Mn2Fe4Al3Sn3 (Imm2)

This crystal was built from MnFe2Sn3 (Cmmm) by replacing 50% of the Sn by Al in an ordered pattern.

How was it computed?
Our DFT code relaxed the cell in r2SCAN, with our DFT code's soft PAW datasets, plane waves to 500 eV, Gaussian smearing of 0.1 eV. A copy was also relaxed with the hybrid HSE06 (our DFT code).

Computing times, on virtual CPUs of a shared AMD EPYC server
Method | k-points | One run
r2SCAN (our DFT code) | 7×7×7 | 4.1 min on 2 CPUs
mBEEF (VASP) | 7×7×7 | not given
r2SCAN (our DFT code, second run) | 7×7×7 | 3.2 min on 2 CPUs
HSE06 (our DFT code) | 7×7×7 | 3.2 min on 16 CPUs
PBEsol+DMFT (w2dynamics) | 8×8×8 | not given
One run is the wall time to compute the 12-atom cell from scratch, at fixed geometry with those k-points, plus any analysis of its bands, orbitals and charges, which differs between methods. DMFT's k-points and times are for primitive cells, which can have fewer atoms, and one run covers its bands and all the iterations of its loop.

r2SCAN tends to overstate a metal's moments. The formation energy's elemental references include antiferromagnetic fcc Mn. HSE06 tends to make a metal's bands too wide and its moments too large, so a GGA is often nearer to measurement. Bulk Mn2Fe4Al3Sn3 was computed with parallel spins. At its relaxed geometry under PBEsol, the lower of two antiparallel starts ends within 15 meV per magnetic atom, so the true order is left open. That test may not hold for r2SCAN, which finds much larger moments.

Where are the atoms?
The crystal is orthorhombic (Imm2). Its primitive cell in fractional coordinates:
a, b, c = 5.105, 6.804, 6.804 Å; α, β, γ = 98.54°, 67.96°, 112.04°
Mn 0.9983 0.9967 0
Mn 0.9983 0.5 0.5033
Fe 0.9972 0.7486 0.2465
Fe 0.9972 0.2535 0.7514
Fe 0.5049 0.2535 0.7514
Fe 0.5049 0.7486 0.2465
Al 0.4997 0.9965 0.9971
Al 0.4997 0.5029 0.5035
Al 0.8286 0.5786 0.9214
Sn 0.8355 0.0855 0.4145
Sn 0.1782 0.4282 0.0718
Sn 0.1574 0.9074 0.5926

What does the calculation predict?
Method | Formation energy (eV/atom) | Spin moment per atom (μB) | Volume per atom (Å³)
r2SCAN | −0.029 | 1.12 | 16.92
HSE06 | 0.024 | 1.38 | 18.09

It has no band gap in r2SCAN, and the states at the Fermi level are mainly Fe d and Mn d. It has none in HSE06 either. Dynamical mean-field theory (PBEsol+DMFT in w2dynamics; U = 6.6 eV and J = 0.82 eV on Fe d; U = 6 eV and J = 0.76 eV on Mn d) describes the paramagnet at 600 K. Such results depend on U and J. The paramagnet is a bad metal, in which d electrons of Mn scatter too strongly to form quasiparticles, so it has no mass enhancement. It has unscreened d moments of up to 2.7 μB.

What is known of its stability?
At 0 K, r2SCAN finds no imaginary vibration at the zone centre.